Monoclinic Hf4AgCu from first principles

The starting structure is that of CuZr2 (I4/mmm), with Zr replaced by Hf and half of the Cu replaced by Ag in one ordered arrangement.

VASP relaxed the cell in PBEsol, with PBE PAW potentials (Cu, Ag, Hf_pv), a 500 eV cutoff, Gaussian smearing of 0.1 eV. A copy was also relaxed with the machine-learned potential MACE-MPA-0.

Computing times, on virtual CPUs of a shared server
Method | k-points | One run
PBEsol (VASP) | 12×12×6 | 3.2 min on 8 CPUs
MACE-MPA-0 | n/a | under 1 s on 1 CPU
One run is the wall time to compute the 6-atom cell from scratch, at fixed geometry with those k-points, plus any analysis of its bands, orbitals and charges, which differs between methods.

The density of states is a broadened average over interpolated bands, and can be 20% or more from the value at the Fermi level itself. The k-mesh alone can make changes of about 3% in the density of states, so its trend here is hardly resolved.

Method | Formation energy (eV/atom) | Volume per atom (Å³) | Bulk modulus (GPa) | Density of states at E_F (states/eV per atom)
PBEsol | −0.132 | 18.96 | n/a | 0.48
MACE-MPA-0 | −0.125 | 19.70 | 127 | n/a

It has no band gap in PBEsol, and the states at the Fermi level are mainly Hf d and Hf p.

At 0 K, MACE-MPA-0 finds no imaginary vibration in a supercell of 12 atoms.

data_Hf4AgCu
_symmetry_space_group_name_H-M 'C2/m'
_symmetry_Int_Tables_number 12
_cell_length_a 11.76
_cell_length_b 3.163
_cell_length_c 6.35
_cell_angle_alpha 90
_cell_angle_beta 105.54
_cell_angle_gamma 90
loop_
_atom_site_label
_atom_site_fract_x
_atom_site_fract_y
_atom_site_fract_z
Cu1 0 0 0.5
Ag1 0 0 0
Hf1 0.3381 0 0.1755
Hf2 0.6586 0 0.3367